Relaxed structures: FeB2

A uniaxial stress strained FeB2 along [0001]. Positive strain is tensile. The atoms and the rest of the lattice relaxed, so that the only stress is the imposed one.

FeB2 (P6/mmm), spin-polarized, unstable to distortion according to a learned potential, relaxed in PBEsol (VASP):
{"group": "P6/mmm", "cell": {"a": 3.033, "c": 2.656}, "sites": [["B", "2d", "1/3", "2/3", 0.5], ["Fe", "1a", 0, 0, 0]]}

FeB2 (P6/mmm), -2.4% uniaxial strain along [0001], spin-polarized, relaxed in PBEsol (VASP):
{"group": "P6/mmm", "cell": {"a": 3.056, "c": 2.593}, "sites": [["B", "2d", "1/3", "2/3", 0.5], ["Fe", "1a", 0, 0, 0]]}

FeB2 (P6/mmm), -1.2% uniaxial strain along [0001], spin-polarized, relaxed in PBEsol (VASP):
{"group": "P6/mmm", "cell": {"a": 3.044, "c": 2.625}, "sites": [["B", "2d", "1/3", "2/3", 0.5], ["Fe", "1a", 0, 0, 0]]}

FeB2 (P6/mmm), +1.2% uniaxial strain along [0001], spin-polarized, relaxed in PBEsol (VASP):
{"group": "P6/mmm", "cell": {"a": 3.023, "c": 2.688}, "sites": [["B", "2d", "1/3", "2/3", 0.5], ["Fe", "1a", 0, 0, 0]]}

FeB2 (P6/mmm), +2.4% uniaxial strain along [0001], spin-polarized, relaxed in PBEsol (VASP):
{"group": "P6/mmm", "cell": {"a": 3.014, "c": 2.72}, "sites": [["B", "2d", "1/3", "2/3", 0.5], ["Fe", "1a", 0, 0, 0]]}

FeB2 (P6/mmm), +2.4% uniaxial strain along [0001], other dimensions held, spin-polarized, relaxed in PBEsol (VASP):
{"group": "P6/mmm", "cell": {"a": 3.033, "c": 2.72}, "sites": [["B", "2d", "1/3", "2/3", 0.5], ["Fe", "1a", 0, 0, 0]]}
